Relaxed structures: Li3Au

In Li3Au, every Au atom was replaced by Zn, Ag or Cd. Each began in the structure of Li3Au, and the atoms and the lattice relaxed within its symmetry.

Li3Zn (Fm-3m), relaxed in PBEsol (GPAW):
{"group": "Fm-3m", "cell": {"a": 6.363}, "sites": [["Li", "4b", 0, 0, 0.5], ["Li", "8c", 0.25, 0.25, 0.25], ["Zn", "4a", 0, 0, 0]]}

Li3Zn (Fm-3m), held on the lattice of Li3Au, relaxed in PBEsol (GPAW) (doubtful):
{"group": "Fm-3m", "cell": {"a": 6.256}, "sites": [["Li", "4b", 0, 0, 0.5], ["Li", "8c", 0.25, 0.25, 0.25], ["Zn", "4a", 0, 0, 0]]}
